Relaxed structures: Mg2HgZnO4

The amount of Sb in strained Mg2HgZnO4 was varied, by putting it in place of one Mg atom (site 1 of 2) in cells of 32 and 16 atoms. In each cell the atoms and the lattice normal to the strained plane relaxed.

Mg2HgZnO4 (Pmmm), under +1% of biaxial strain in the (100) plane, relaxed in PBEsol (VASP):
{"group": "Pmmm", "cell": {"a": 4.422, "b": 4.504, "c": 4.522}, "sites": [["Hg", "1d", 0.5, 0, 0.5], ["Mg", "1f", 0.5, 0.5, 0], ["Mg", "1g", 0, 0.5, 0.5], ["O", "1b", 0.5, 0, 0], ["O", "1c", 0, 0, 0.5], ["O", "1e", 0, 0.5, 0], ["O", "1h", 0.5, 0.5, 0.5], ["Zn", "1a", 0, 0, 0]]}

Sb substituting for Mg (site 1 of 2) in Mg2HgZnO4 (Pmmm), under +1% of biaxial strain in the (100) plane, 12.5% Sb, relaxed in PBEsol (VASP):
{"group": "Immm", "cell": {"a": 9.007, "b": 9.044, "c": 9.106}, "sites": [["Hg", "8m", 0.2486, 0, 0.251], ["Mg", "2a", 0, 0, 0], ["Mg", "2c", 0, 0, 0.5], ["Mg", "2d", 0, 0.5, 0], ["Mg", "8l", 0, 0.2422, 0.2428], ["O", "4e", 0.2383, 0, 0], ["O", "4f", 0.2494, 0.5, 0], ["O", "4g", 0, 0.2501, 0], ["O", "4h", 0, 0.2394, 0.5], ["O", "4i", 0, 0, 0.2455], ["O", "4j", 0, 0.5, 0.2375], ["O", "8k", 0.25, 0.25, 0.25], ["Sb", "2b", 0, 0.5, 0.5], ["Zn", "8n", 0.2439, 0.2584, 0]]}

Sb substituting for Mg (site 1 of 2) in Mg2HgZnO4 (Pmmm), under +1% of biaxial strain in the (100) plane, 12.5% Sb, relaxed in optB88-vdW (SIESTA):
{"group": "Immm", "cell": {"a": 9.007, "b": 9.044, "c": 9.283}, "sites": [["Hg", "8m", 0.2484, 0, 0.2518], ["Mg", "2a", 0, 0, 0], ["Mg", "2c", 0, 0, 0.5], ["Mg", "2d", 0, 0.5, 0], ["Mg", "8l", 0, 0.2429, 0.242], ["O", "4e", 0.237, 0, 0], ["O", "4f", 0.2497, 0, 0.5], ["O", "4g", 0, 0.2508, 0], ["O", "4h", 0, 0.2375, 0.5], ["O", "4i", 0, 0, 0.2431], ["O", "4j", 0, 0.5, 0.2357], ["O", "8k", 0.25, 0.25, 0.25], ["Sb", "2b", 0, 0.5, 0.5], ["Zn", "8n", 0.244, 0.258, 0]]}

Sb substituting for Mg (site 1 of 2) in Mg2HgZnO4 (Pmmm), under +1% of biaxial strain in the (100) plane, 25% Sb, relaxed in PBEsol (VASP):
16
Lattice="0 -4.5036 -4.6663 0 -4.5036 4.6663 -4.5222 0 4.6663" pbc="T T T"
O 0 -4.504 -2.333
Mg 0 -2.252 -2.333
O -0.076 -6.755 0
O -2.261 -4.627 0
Zn 0 -4.504 0
Sb -2.261 -2.252 0
Zn 0 0 0
O -2.261 -6.755 2.229
Hg -2.261 -4.504 2.333
O 0 -4.504 2.333
Mg 0 -2.252 2.333
Hg -2.261 0 2.333
O -2.261 -2.252 2.437
O -2.261 -4.381 4.666
O -4.447 -2.252 4.666
Mg -2.261 -2.252 4.666

Sb substituting for Mg (site 1 of 2) in Mg2HgZnO4 (Pmmm), under +1% of biaxial strain in the (100) plane, 25% Sb, relaxed in r2SCAN (VASP):
16
Lattice="0 -4.5036 -4.694 0 -4.5036 4.694 -4.5222 0 4.694" pbc="T T T"
O 0 -4.504 -2.347
Mg 0 -2.252 -2.347
O -0.071 -6.755 0
O -2.261 -4.624 0
Zn 0 -4.504 0
Sb -2.261 -2.252 0
Zn 0 0 0
O -2.261 -6.755 2.207
Hg -2.261 -4.504 2.347
O 0 -4.504 2.347
Mg 0 -2.252 2.347
Hg -2.261 0 2.347
O -2.261 -2.252 2.487
O -2.261 -4.383 4.694
O -4.451 -2.252 4.694
Mg -2.261 -2.252 4.694

Sb substituting for Mg (site 1 of 2) in Mg2HgZnO4 (Pmmm), under +1% of biaxial strain in the (100) plane, 25% Sb, relaxed in optB88-vdW (SIESTA):
16
Lattice="0 -4.5036 -4.7775 0 -4.5036 4.7775 -4.5222 0 4.7775" pbc="T T T"
O 0 -4.504 -2.389
Mg 0 -2.252 -2.389
O -0.08 -6.755 0
O -2.261 -4.62 0
Zn 0 -4.504 0
Sb -2.261 -2.252 0
Zn 0 0 0
O -2.261 -6.755 2.181
Hg -2.261 -4.504 2.389
O 0 -4.504 2.389
Mg 0 -2.252 2.389
Hg -2.261 0 2.389
O -2.261 -2.252 2.597
O -2.261 -4.387 4.778
O -4.442 -2.252 4.777
Mg -2.261 -2.252 4.778
